Computed properties of Cr3N2 (R-3m)

This crystal was modelled from Mo3N2 (R-3m) by replacing Mo by Cr.

Method
The geometry is from r2SCAN (our DFT code, 500 eV cutoff) under symmetry constraints. Values from the hybrid HSE06 (our DFT code) and PBEsol (our DFT code) follow a separate relaxation.

Computing times, on virtual CPUs of a shared AMD EPYC server
Method | k-points | One run
r2SCAN (our DFT code) | 15×15×15 | 63 s on 1 CPU
r2SCAN (VASP) | 15×15×15 | not given
PBEsol (our DFT code) | 15×15×15 | 38 s on 1 CPU
MS0 (VASP) | 15×15×15 | not given
r2SCAN+rVV10 (our DFT code) | 15×15×15 | 42 s on 1 CPU
HSE06 (our DFT code) | 12×12×12 | 32 s on 8 CPUs
RPA@r2SCAN (VASP) | n/a | not given
PBEsol+DMFT (w2dynamics) | 18×18×18 | not given
One run is the wall time to compute the 5-atom cell from scratch, at fixed geometry with those k-points, plus any analysis of its bands, orbitals and charges, which differs between methods. The RPA's time for a cell covers about twenty starts of its program, on the primitive cell and several k-meshes, which count as one run. DMFT's k-points and times are for primitive cells, which can have fewer atoms, and one run covers its bands and all the iterations of its loop.

The properties listed below are for a state with no moment on Cr. HSE06 tends to make a metal's bands too wide and its moments too large, so a GGA is often nearer to measurement. The density of states is a broadened average over interpolated bands, and can be 20% or more from the value at the Fermi level itself.

Properties
Property | r2SCAN | HSE06 | PBEsol
Formation energy (eV/atom) | −0.393 | 0.181 | −0.629
Volume per atom (Å³) | 8.72 | 8.50 | 8.58
Bulk modulus (GPa) | n/a | n/a | 338
Density of states at E_F (states/eV per atom) | 0.70 | 0.44 | 0.73
Shear modulus (GPa) | n/a | n/a | 196
Debye temperature from elasticity (K) | n/a | n/a | 848

It has no band gap in r2SCAN, and the states at the Fermi level are mainly Cr d. It has none in HSE06 either. The machine-learned potential SevenNet-0 disagrees on the shear modulus, giving 25 GPa. Local-orbital LDA in the program CP2K disagrees on the formation energy, giving −0.885 eV/atom. Dynamical mean-field theory (PBEsol+DMFT in w2dynamics; U = 5.7 eV and J = 0.7 eV on Cr d; a static U of 6 eV on N p) describes the paramagnet at 600 K. Such results depend on U and J, and some true Mott insulators stay metals. The paramagnet is a Fermi liquid. It has a mass enhancement of 1.4 and no large unscreened d moment.

Stability
At 0 K, r2SCAN finds no imaginary vibration at the zone centre, though the machine-learned potential SevenNet-0 finds it unstable, with imaginary vibration in a supercell of 80 atoms (down to 129i cm⁻¹). The RPA's numerical error is about 5 meV per atom in a crystal with a clear gap and 15 in one without, or at times three times that, so it doesn't resolve smaller differences. Its formation energies count from magnetic elements whose own energies can be 0.1 to 0.2 eV per atom off. In RPA@r2SCAN (VASP), at the r2SCAN geometry, this crystal's formation energy from the elements is −0.467 eV/atom.

Structure
The crystal is trigonal (R-3m). Its primitive cell in POSCAR format:
Cr3N2
1.0
1.3257 2.2962 0
-1.3257 2.2962 0
0 -1.5308 7.1633
N Cr
2 3
Direct
0.2718 0.2718 0.8153
0.7282 0.7282 0.1847
0 0 0
0.1181 0.1181 0.3542
0.8819 0.8819 0.6458